Orthorhombic In4AsSbP2 from first principles

In4AsSbP2 was built from In4AsSb3 (Amm2; itself made from InSb by substitution) by replacing 66.7% of the Sb by P in an ordered pattern.

VASP relaxed the cell in PBE, with PBE PAW potentials (P, As, In_d, Sb), a 450 eV cutoff, Gaussian smearing of 0.02 eV. A copy was also relaxed with the machine-learned potential PET-OMat-S+D3(BJ).

Computing times, on virtual CPUs of a shared server
Method | k-points | One run
PBE (VASP) | 5×3×3 | 77 s on 1 CPU
PET-OMat-S+D3(BJ) | n/a | under 1 s on 1 CPU
One run is the wall time to compute the 8-atom cell from scratch, at fixed geometry with those k-points, plus any analysis of its bands, orbitals and charges, which differs between methods.

The formation energy's elemental references include orthorhombic P. The hardness isn't simulated, but is estimated as 0.151 times the shear modulus, by Teter's empirical rule. In tests on known covalent crystals, that was typically within 20% of the measured hardness, and at times 50% off. It leaves out the hardening of real samples by alloying, dopants and other defects.

The crystal is orthorhombic (Amm2). Its primitive cell in extended XYZ format, in Å:
8
Lattice="4.3681 0 0 0 4.38 6.1972 0 -4.38 6.1972" pbc="T T T"
As 0 0 4.644
In 0 2.112 2.997
In 2.184 0 0.179
In 0 -2.112 2.997
In 2.184 0 6.236
P 2.184 2.183 7.745
P 2.184 -2.183 7.745
Sb 0 0 10.836

Property | PBE | PET-OMat-S+D3(BJ)
Formation energy (eV/atom) | −0.166 | −0.108
Volume per atom (Å³) | 29.64 | 28.58
Bulk modulus (GPa) | 49 | 53
Vickers hardness estimate (GPa) | 3.7 | 3.8
Shear modulus (GPa) | 25 | 25
Debye temperature from elasticity (K) | 238 | 239

It has no band gap in PBE.

At 0 K, PBE finds no imaginary vibration at the zone centre. Its PBE energy of mixing from In4AsSb3 and In4AsP3 in the Amm2 structure is +28 meV/atom.